Relaxed structures: AlAsO4

Biaxial strain was applied to AlAsO4 in the (0001) plane. Positive strain is tensile. The atoms and the rest of the lattice relaxed, so that the only stress is the imposed one.

AlAsO4 (P3121), +1.5% biaxial strain in the (0001) plane, relaxed in PBEsol (VASP):
{"group": "P3_121", "cell": {"a": 5.126, "c": 11.261}, "sites": [["Al", "3a", 0, 0.4595, "2/3"], ["As", "3b", 0, 0.4583, "1/6"], ["O", "6c", 0.1129, 0.7061, 0.2815], ["O", "6c", 0.1214, 0.7162, 0.7859]]}

AlAsO4 (P3121), +3% biaxial strain in the (0001) plane, relaxed in PBEsol (VASP):
{"group": "P3_121", "cell": {"a": 5.201, "c": 11.193}, "sites": [["Al", "3a", 0, 0.4622, "2/3"], ["As", "3b", 0, 0.4619, "1/6"], ["O", "6c", 0.1205, 0.7117, 0.2803], ["O", "6c", 0.1304, 0.7227, 0.784]]}

AlAsO4 (P3121), +4.5% biaxial strain in the (0001) plane, relaxed in PBEsol (VASP):
{"group": "P3_121", "cell": {"a": 5.277, "c": 11.126}, "sites": [["Al", "3a", 0, 0.4652, "2/3"], ["As", "3b", 0, 0.4658, "1/6"], ["O", "6c", 0.1283, 0.7178, 0.2788], ["O", "6c", 0.1397, 0.7296, 0.7817]]}

AlAsO4 (P3121), +4.5% biaxial strain in the (0001) plane, other dimensions held, relaxed in PBEsol (VASP):
{"group": "P3_121", "cell": {"a": 5.277, "c": 11.327}, "sites": [["Al", "3a", 0, 0.4682, "2/3"], ["As", "3b", 0, 0.4684, "1/6"], ["O", "6c", 0.133, 0.7218, 0.2764], ["O", "6c", 0.144, 0.7326, 0.7798]]}
